Trigonal Hg4Se3Te from first principles

This crystal was built from Pb4Se3Te (R-3m; itself made from PbSe by substitution) by replacing Pb by Hg.

Our DFT code relaxed the cell in r2SCAN, with our DFT code's soft PAW datasets, plane waves to 500 eV, Gaussian smearing of 0.1 eV. A copy was also relaxed with PBEsol (our DFT code) and the machine-learned potential PET-MAD-S 1.6.

Computing times, on virtual CPUs of a shared Intel Xeon server
Method | k-points | One run
r2SCAN (our DFT code) | 9×9×9 | 3.9 min on 1 CPU
PBEsol (our DFT code) | 9×9×9 | 3.1 min on 1 CPU
MS1 (VASP) | 9×9×9 | not given
r2SCAN+rVV10 (our DFT code) | 9×9×9 | 87 s on 2 CPUs
HSE06 (our DFT code) | 9×9×9 | 1.7 min on 16 CPUs
HISS (our DFT code) | 9×9×9 | 91 s on 16 CPUs
PET-MAD-S 1.6 | n/a | under 1 s on 1 CPU
One run is the wall time to compute the 8-atom cell from scratch, at fixed geometry with those k-points, plus any analysis of its bands, orbitals and charges, which differs between methods.

A machine-learned potential finds that this structure, once disturbed, distorts and gains at least 124 meV per atom. The density of states is a broadened average over interpolated bands, and can be 20% or more from the value at the Fermi level itself.

data_Hg4Se3Te
_symmetry_space_group_name_H-M 'R-3m'
_symmetry_Int_Tables_number 166
_cell_length_a 4.109
_cell_length_b 4.109
_cell_length_c 40.607
_cell_angle_alpha 90
_cell_angle_beta 90
_cell_angle_gamma 120
loop_
_atom_site_label
_atom_site_fract_x
_atom_site_fract_y
_atom_site_fract_z
Se1 0 0 0.2522
Se2 0 0 0
Te1 0 0 0.5
Hg1 0 0 0.1205
Hg2 0 0 0.3732

Property | r2SCAN | PBEsol | PET-MAD-S 1.6
Formation energy (eV/atom) | −0.098 | −0.101 | −0.093
Volume per atom (Å³) | 24.74 | 23.83 | 25.00
Density of states at E_F (states/eV per atom) | 0.45 | 0.45 | n/a
Highest phonon at Γ (cm⁻¹) | 133 | 133 | 136

It has no band gap in r2SCAN, and the states at the Fermi level are mainly Se p and Te p. It has none in HSE06 or HISS either. With 12×12×12 k-points in place of 9×9×9, r2SCAN gives a density of states at E_F of 0.49 states/eV per atom.

At 0 K, r2SCAN finds it unstable, with imaginary vibration at the zone centre (down to 62i cm⁻¹).